Monoclinic VAgIn2P7 from first principles

The starting structure is that of Ag3SnP7 (P21/m), with Sn replaced by V, and the Ag on one of its sites replaced by In.

VASP relaxed the atoms and the lattice in PBE, with PBE PAW potentials (P, V_pv, Ag, In_d), a 520 eV cutoff, Gaussian smearing of 0.1 eV and 5×2×5 k-points along the computed cell's own vectors. The spins are collinear and spin–orbit coupling is left out, so no moment has an orbital part. An atom's moment is the part within a sphere round it, so the atoms' moments needn't add up to the cell's. In a test, such moments on V to Ni lay typically 0.2 to 0.4 μB from measured ordered moments. In a test, a search of spin orders like the one below ended with antiparallel spins for three in four known antiferromagnets, and with parallel ones for seven in eight ferromagnets.

Computing times, on virtual CPUs of a shared server
Method | k-points | Work | Runs | Total CPU time
PBE (VASP) | 5×2×5 | 1 cell of 22 atoms, relaxed | 7 | 9.6 h
A total includes any relaxation, mostly from another method's geometry, and further runs for band edges, spin states, other properties or references, whose cells and meshes can differ.

The PBE formation energy is against the pure elements, each relaxed by the same method, and has no fitted corrections. In a test on known compounds, such values lay typically 0.05 eV per atom from measured enthalpies, and over 0.18 in one case of ten. It doesn't show whether the crystal is stable against other compounds.

The crystal is monoclinic (P21/m). Its 22-atom cell in JSON:
{"lattice_angstrom": [[6.4589, 0.0, -0.0979], [0.0, 11.7972, 0.0], [-2.1746, 0.0, 6.059]], "species": ["P", "P", "P", "P", "P", "P", "P", "P", "P", "P", "P", "P", "P", "P", "V", "V", "Ag", "Ag", "In", "In", "In", "In"], "fractional": [[0.8375, 0.9069, 0.1555], [0.1625, 0.4069, 0.8445], [0.1625, 0.0931, 0.8445], [0.8375, 0.5931, 0.1555], [0.7401, 0.9145, 0.7898], [0.2599, 0.4145, 0.2102], [0.2599, 0.0855, 0.2102], [0.7401, 0.5855, 0.7898], [0.2055, 0.9045, 0.2776], [0.7945, 0.4045, 0.7224], [0.7945, 0.0955, 0.7224], [0.2055, 0.5955, 0.2776], [0.7005, 0.75, 0.2436], [0.2995, 0.25, 0.7564], [0.2956, 0.75, 0.07], [0.7044, 0.25, 0.93], [0.9177, 0.75, 0.6571], [0.0823, 0.25, 0.3429], [0.3071, 0.8953, 0.7199], [0.6929, 0.3953, 0.2801], [0.6929, 0.1047, 0.2801], [0.3071, 0.6047, 0.7199]]}

Spin moments in μB, in the same order of atoms:
PBE: 0.02 −0.02 −0.02 0.02 0.00 0.00 0.00 0.00 −0.03 0.03 0.03 −0.03 −0.03 0.03 2.27 −2.27 0.03 −0.03 0.02 −0.02 −0.02 0.02

Net spin moment of the 22-atom cell: PBE gives 0.00 μB
Formation energy: PBE gives −0.024 eV/atom
Volume: PBE gives 20.87 Å³ per atom

In PBE the state given has antiparallel spins that cancel, and no gap or one of under 0.1 eV. Its spins started with sizes of 2.5 μB on V. The crystal was first relaxed from a start with parallel spins, and one other pattern of signs was then tried at that geometry. That lay 37 meV per atom of V below the first state, so it was relaxed in its turn and is the one given. The first had parallel spins, with a net moment of 6.04 μB for this cell. An order that wasn't tried may lie lower. The relaxation kept the symmetry of the atoms and their starting spins. Any distortions of under 0.02 Å were then averaged out.